Relaxed structures: Rb2SrPbBr6

A uniaxial stress strained Rb2SrPbBr6 along [100]. Positive strain is tensile. Indices refer to the conventional cell of the ordered crystal (P21/c). The atoms and the rest of the lattice relaxed, so that the only stress is the imposed one.

Rb2SrPbBr6 (P21/c), -1.2% uniaxial strain along [100], relaxed in PBE (VASP):
{"group": "P2_1/c", "cell": {"a": 11.493, "b": 8.127, "c": 8.505, "beta": 90.46}, "sites": [["Br", "4e", 0.0549, 0.1985, 0.7032], ["Br", "4e", 0.2496, 0.6146, 0.538], ["Br", "4e", 0.4418, 0.199, 0.7023], ["Pb", "2a", 0, 0, 0], ["Rb", "4e", 0.2465, 0.0252, 0.4284], ["Sr", "2b", 0.5, 0, 0]]}

Rb2SrPbBr6 (P21/c), -2.4% uniaxial strain along [100], relaxed in PBE (VASP):
{"group": "P2_1/c", "cell": {"a": 11.353, "b": 8.161, "c": 8.52, "beta": 90.45}, "sites": [["Br", "4e", 0.0553, 0.1998, 0.7042], ["Br", "4e", 0.2497, 0.6193, 0.5411], ["Br", "4e", 0.4413, 0.2005, 0.7035], ["Pb", "2a", 0, 0, 0], ["Rb", "4e", 0.2466, 0.0251, 0.4288], ["Sr", "2b", 0.5, 0, 0]]}

Rb2SrPbBr6 (P21/c), -3.6% uniaxial strain along [100], relaxed in PBE (VASP):
{"group": "P2_1/c", "cell": {"a": 11.214, "b": 8.195, "c": 8.536, "beta": 90.45}, "sites": [["Br", "4e", 0.0557, 0.2011, 0.7052], ["Br", "4e", 0.2498, 0.624, 0.5445], ["Br", "4e", 0.4409, 0.2019, 0.7045], ["Pb", "2a", 0, 0, 0], ["Rb", "4e", 0.2466, 0.0251, 0.4292], ["Sr", "2b", 0.5, 0, 0]]}

Rb2SrPbBr6 (P21/c), -3.6% uniaxial strain along [100], other dimensions held, relaxed in PBE (VASP):
{"group": "P2_1/c", "cell": {"a": 11.214, "b": 8.093, "c": 8.49, "beta": 90.46}, "sites": [["Br", "4e", 0.0561, 0.197, 0.7023], ["Br", "4e", 0.2499, 0.6244, 0.543], ["Br", "4e", 0.4406, 0.198, 0.7017], ["Pb", "2a", 0, 0, 0], ["Rb", "4e", 0.2467, 0.0267, 0.4257], ["Sr", "2b", 0.5, 0, 0]]}
